Magnetic moments of Sm2CoSn3 (P6/mmm)

The starting structure is that of Ce2RhSi3 (P6/mmm), with Ce replaced by Sm, Rh replaced by Co, and Si replaced by Sn.

VASP relaxed the atoms and the lattice in PBE, with PBE PAW potentials (Co, Sn_d, Sm_3), a 520 eV cutoff, Gaussian smearing of 0.1 eV and 3×4×4 k-points along the computed cell's own vectors. The spins are collinear and spin–orbit coupling is left out, so no moment has an orbital part. An atom's moment is the part within a sphere round it, so the atoms' moments needn't add up to the cell's. In a test, such moments on V to Ni lay typically 0.2 to 0.4 μB from measured ordered moments. In a test, a search of spin orders like the one below ended with antiparallel spins for three in four known antiferromagnets, and with parallel ones for seven in eight ferromagnets.

Computing times, on virtual CPUs of a shared server
Method | k-points | Work | Runs | Total CPU time
PBE (VASP) | 3×4×4 | 1 cell of 24 atoms, relaxed | 9 | 11 h
A total includes any relaxation, mostly from another method's geometry, and further runs for band edges, spin states, other properties or references, whose cells and meshes can differ.

A machine-learned potential finds that the relaxed structure, once disturbed, distorts and gains about 41 meV per atom or more. The 4f electrons of Sm are frozen in the core, as in Sm³⁺, so no computed moment includes theirs. By Hund's rules the free ion has 0.71 μB, from spin and orbit together, and a crystal's field can lower that. The PBE formation energy is against the pure elements, each relaxed by the same method, and has no fitted corrections. In a test on known compounds, such values lay typically 0.05 eV per atom from measured enthalpies, and over 0.18 in one case of ten. It doesn't show whether the crystal is stable against other compounds.

The crystal is hexagonal (P6/mmm). Its 24-atom cell in POSCAR format:
Sm2CoSn3
1.0
0 0 8.3351
9.1456 0 0
-4.5728 7.9204 0
Co Sn Sm
4 12 8
Direct
0 0.3333 0.6667
0 0.6667 0.3333
0.5 0.3333 0.6667
0.5 0.6667 0.3333
0 0.1771 0.8229
0 0.1771 0.3541
0 0.6459 0.8229
0 0.3541 0.1771
0 0.8229 0.6459
0 0.8229 0.1771
0.5 0.1771 0.8229
0.5 0.1771 0.3541
0.5 0.6459 0.8229
0.5 0.3541 0.1771
0.5 0.8229 0.6459
0.5 0.8229 0.1771
0.25 0 0
0.25 0.5 0.5
0.25 0.5 0
0.25 0 0.5
0.75 0 0
0.75 0.5 0.5
0.75 0.5 0
0.75 0 0.5

Spin moments in μB, without the 4f electrons of Sm, in the same order of atoms:
PBE: 0.59 −0.59 −0.59 0.59 0.00 0.00 0.00 0.00 0.00 0.00 0.00 0.00 0.00 0.00 0.00 0.00 0.00 0.00 0.00 0.00 0.00 0.00 0.00 0.00

Net spin moment of the 24-atom cell, without the 4f electrons of Sm: PBE gives 0.00 μB
Formation energy: PBE gives −0.429 eV/atom
Volume: PBE gives 25.16 Å³ per atom

In PBE the state given has antiparallel spins that cancel, and no gap or one of under 0.1 eV. Its spins started with sizes of 2.5 μB on Co. The cell was doubled to hold this order. The crystal was first relaxed from a start with parallel spins, and two other patterns of signs were then tried at that geometry. The lower lay 4 meV per atom of Co below the first state, so it was relaxed in its turn and is the one given. The first had parallel spins, with a net moment of 2.42 μB for this cell. So small a difference leaves the true order open. The relaxation kept the symmetry of the atoms and their starting spins. Any distortions of under 0.02 Å were then averaged out.